Relaxed structures: NbCo3

Films of NbCo3 were cut with (0001) or (10-10) faces. Each has the bulk's composition, and bare surfaces. The in-plane lattice was held at the bulk's, and all atoms relaxed.

The (10-10) surface of NbCo3 (P63/mmc), 9.0 Å film, relaxed in PBE (GPAW):
16
Lattice="4.1497 0 0 0 5.1681 0 0 0 20.4595" pbc="T T F"
Nb 3.112 0 6.622
Co 3.112 2.584 6.673
Co 1.037 1.377 7.27
Co 1.037 3.791 7.27
Co 3.112 1.35 8.718
Co 3.112 3.818 8.718
Nb 1.037 0 9.41
Co 1.037 2.584 9.447
Co 3.112 0 11.013
Nb 3.112 2.584 11.049
Co 1.037 1.234 11.741
Co 1.037 3.934 11.741
Co 3.112 1.207 13.189
Co 3.112 3.961 13.189
Co 1.037 0 13.786
Nb 1.037 2.584 13.837
